Computed properties of K4IClBr2 (I-4)

K4IClBr2 was derived from Li2ClBr (I-42d) by replacing 50% of the Cl by I in an ordered pattern, then replacing Li by K.

The geometry is from PBEsol (our DFT code, 420 eV cutoff) under symmetry constraints. Values from the hybrid HSE06 (VASP) and the machine-learned potential PET-OMat-S follow a separate relaxation.

Computing times, on virtual CPUs of a shared AMD EPYC server
Method | k-points | One run
PBEsol (our DFT code) | 5×5×5 | 69 s on 1 CPU
r2SCAN (our DFT code) | 5×5×5 | 41 s on 1 CPU
HSE06 (VASP) | 2×2×2 | not given
PET-OMat-S | n/a | under 1 s on 1 CPU
One run is the wall time to compute the 8-atom cell from scratch, at fixed geometry with those k-points, plus any analysis of its bands, orbitals and charges, which differs between methods. Semilocal runs correct the energies, forces and stresses of HSE06 (VASP) for a coarse k-mesh, and a single run's time leaves them out.

Spin-orbit coupling is left out of the properties listed below, though the crystal holds I. The formation energy's elemental references include the Br2 molecule and the I2 molecule. The HSE06 k-mesh is coarse, which can put its gap about 0.05 eV off.

{"space_group": "I-4 (No. 82)", "abc_angstrom": [7.438, 7.438, 14.295], "angles": [90, 90, 90], "sites": [["K", "8g", 0.2281, 0.2543, 0.385], ["I", "2d", 0.5, 0, 0.25], ["Cl", "2b", 0, 0, 0.5], ["Br", "2c", 0, 0.5, 0.25], ["Br", "2a", 0, 0, 0]]}

K has 2 Br at 3.15 to 3.18, 1 Cl at 3.03 and 1 I at 3.38 Å.

Property | Method and value
Band gap (eV) | PBEsol gives 3.96, HSE06 gives 4.88
Formation energy (eV/atom) | PBEsol gives −1.716, HSE06 gives −1.799, PET-OMat-S gives −1.765
Volume per atom (Å³) | PBEsol gives 49.43, HSE06 gives 51.60, PET-OMat-S gives 52.25
Mean static permittivity | PBEsol gives 3.6
Bulk modulus (GPa) | PET-OMat-S gives 9
Harmonic-mean electron mass (m_e) | PBEsol gives 0.484, HSE06 gives 0.493

In PBEsol the gap is nearly direct; the valence edge is mainly I p; the conduction edge is mainly K s.

At 0 K, PBEsol finds almost no stiffness against one strain.